Relaxed structures: Cu2MnHfS4

Biaxial strain was applied to Cu2MnHfS4 in the (010) plane. Positive strain is tensile. Indices refer to the conventional cell of the ordered crystal (Fmm2). On the tetragonal axes of the simpler crystal in which Mn and Hf aren't told apart, (010) is of the type {100}. The atoms and the rest of the lattice relaxed, so that the only stress is the imposed one.

Cu2MnHfS4 (I-42m), spin-polarized, relaxed in HSE06:
{"group": "I-42m", "cell": {"a": 5.566, "c": 10.75}, "sites": [["Cu", "4d", 0, 0.5, 0.25], ["Hf", "2a", 0, 0, 0], ["Mn", "2b", 0, 0, 0.5], ["S", "8i", 0.2477, 0.2477, 0.131]]}

Cu2MnHfS4 (started in I-42m), spin-polarized, relaxed in PBEsol:
{"group": "Fmm2", "cell": {"a": 7.62, "b": 7.633, "c": 10.632}, "sites": [["Cu", "8b", 0.25, 0.25, 0.2499], ["Hf", "4a", 0, 0, 0.4998], ["Mn", "4a", 0, 0, 0], ["S", "8c", 0, 0.2452, 0.8673], ["S", "8d", 0.2453, 0, 0.1329]]}

Cu2MnHfS4 (started in I-42m), spin-polarized, relaxed in r2SCAN:
{"group": "Fmm2", "cell": {"a": 7.77, "b": 7.773, "c": 10.688}, "sites": [["Cu", "8b", 0.25, 0.25, 0.25], ["Hf", "4a", 0, 0, 0.4999], ["Mn", "4a", 0, 0, 0], ["S", "8c", 0, 0.2498, 0.8675], ["S", "8d", 0.2498, 0, 0.1326]]}

Cu2MnHfS4 (I-42m), -1% biaxial strain in the (010) plane, spin-polarized, relaxed in HSE06:
{"group": "Fmm2", "cell": {"a": 7.793, "b": 7.949, "c": 10.644}, "sites": [["Cu", "8b", 0.25, 0.25, 0.2487], ["Hf", "4a", 0, 0, 0.4991], ["Mn", "4a", 0, 0, 0.9987], ["S", "8c", 0, 0.2479, 0.3698], ["S", "8d", 0.2481, 0, 0.6325]]}

Cu2MnHfS4 (I-42m), -1% biaxial strain in the (010) plane, spin-polarized, relaxed in PBEsol:
{"group": "Fmm2", "cell": {"a": 7.544, "b": 7.722, "c": 10.526}, "sites": [["Cu", "8b", 0.25, 0.25, 0.2483], ["Hf", "4a", 0, 0, 0.4985], ["Mn", "4a", 0, 0, 0.9991], ["S", "8c", 0, 0.2447, 0.8685], ["S", "8d", 0.2452, 0, 0.1344]]}

Cu2MnHfS4 (I-42m), -1% biaxial strain in the (010) plane, spin-polarized, relaxed in r2SCAN:
{"group": "Fmm2", "cell": {"a": 7.692, "b": 7.854, "c": 10.582}, "sites": [["Cu", "8b", 0.25, 0.25, 0.2485], ["Hf", "4a", 0, 0, 0.4991], ["Mn", "4a", 0, 0, 0.9988], ["S", "8c", 0, 0.2495, 0.8684], ["S", "8d", 0.2493, 0, 0.1341]]}

Cu2MnHfS4 (I-42m), +1% biaxial strain in the (010) plane, spin-polarized, relaxed in HSE06:
{"group": "Fmm2", "cell": {"a": 7.797, "b": 7.95, "c": 10.859}, "sites": [["Cu", "8b", 0.25, 0.25, 0.2488], ["Hf", "4a", 0, 0, 0.4994], ["Mn", "4a", 0, 0, 0.9987], ["S", "8c", 0, 0.247, 0.3706], ["S", "8d", 0.2476, 0, 0.6317]]}

Cu2MnHfS4 (I-42m), +1% biaxial strain in the (010) plane, spin-polarized, relaxed in PBEsol:
{"group": "Fmm2", "cell": {"a": 7.545, "b": 7.696, "c": 10.738}, "sites": [["Cu", "8b", 0.25, 0.25, 0.2485], ["Hf", "4a", 0, 0, 0.499], ["Mn", "4a", 0, 0, 0.9991], ["S", "8c", 0, 0.2456, 0.8687], ["S", "8d", 0.2457, 0, 0.1338]]}

Cu2MnHfS4 (I-42m), +1% biaxial strain in the (010) plane, spin-polarized, relaxed in r2SCAN:
{"group": "Fmm2", "cell": {"a": 7.694, "b": 7.847, "c": 10.796}, "sites": [["Cu", "8b", 0.25, 0.25, 0.2486], ["Hf", "4a", 0, 0, 0.4993], ["Mn", "4a", 0, 0, 0.9989], ["S", "8c", 0, 0.2497, 0.3689], ["S", "8d", 0.25, 0, 0.6334]]}

Cu2MnHfS4 (I-42m), +2% biaxial strain in the (010) plane, spin-polarized, relaxed in HSE06:
{"group": "Fmm2", "cell": {"a": 7.726, "b": 8.029, "c": 10.967}, "sites": [["Cu", "8b", 0.25, 0.25, 0.2477], ["Hf", "4a", 0, 0, 0.4987], ["Mn", "4a", 0, 0, 0.9975], ["S", "8c", 0, 0.2465, 0.3721], ["S", "8d", 0.2475, 0, 0.6322]]}

Cu2MnHfS4 (I-42m), +2% biaxial strain in the (010) plane, spin-polarized, relaxed in PBEsol:
{"group": "Fmm2", "cell": {"a": 7.458, "b": 7.773, "c": 10.845}, "sites": [["Cu", "8b", 0.25, 0.25, 0.247], ["Hf", "4a", 0, 0, 0.498], ["Mn", "4a", 0, 0, 0.9983], ["S", "8c", 0, 0.2458, 0.8702], ["S", "8d", 0.2461, 0, 0.1347]]}

Cu2MnHfS4 (I-42m), +2% biaxial strain in the (010) plane, spin-polarized, relaxed in r2SCAN:
{"group": "Fmm2", "cell": {"a": 7.619, "b": 7.925, "c": 10.902}, "sites": [["Cu", "8b", 0.25, 0.25, 0.2474], ["Hf", "4a", 0, 0, 0.4986], ["Mn", "4a", 0, 0, 0.9977], ["S", "8c", 0, 0.2491, 0.3704], ["S", "8d", 0.2498, 0, 0.6341]]}

Cu2MnHfS4 (I-42m), +2% biaxial strain in the (010) plane, other dimensions held, spin-polarized, relaxed in HSE06:
{"group": "Fmm2", "cell": {"a": 7.872, "b": 8.029, "c": 10.967}, "sites": [["Cu", "8b", 0.25, 0.25, 0.249], ["Hf", "4a", 0, 0, 0.4993], ["Mn", "4a", 0, 0, 0.9987], ["S", "8c", 0, 0.2459, 0.3714], ["S", "8d", 0.2464, 0, 0.6306]]}

Cu2MnHfS4 (I-42m), +2% biaxial strain in the (010) plane, other dimensions held, spin-polarized, relaxed in PBEsol:
{"group": "Fmm2", "cell": {"a": 7.633, "b": 7.773, "c": 10.845}, "sites": [["Cu", "8b", 0.25, 0.25, 0.2488], ["Hf", "4a", 0, 0, 0.4992], ["Mn", "4a", 0, 0, 0.9991], ["S", "8c", 0, 0.2471, 0.8691], ["S", "8d", 0.2471, 0, 0.133]]}

Cu2MnHfS4 (I-42m), +2% biaxial strain in the (010) plane, other dimensions held, spin-polarized, relaxed in r2SCAN:
{"group": "Fmm2", "cell": {"a": 7.773, "b": 7.925, "c": 10.902}, "sites": [["Cu", "8b", 0.25, 0.25, 0.2489], ["Hf", "4a", 0, 0, 0.4992], ["Mn", "4a", 0, 0, 0.9988], ["S", "8c", 0, 0.2484, 0.3695], ["S", "8d", 0.2488, 0, 0.6325]]}
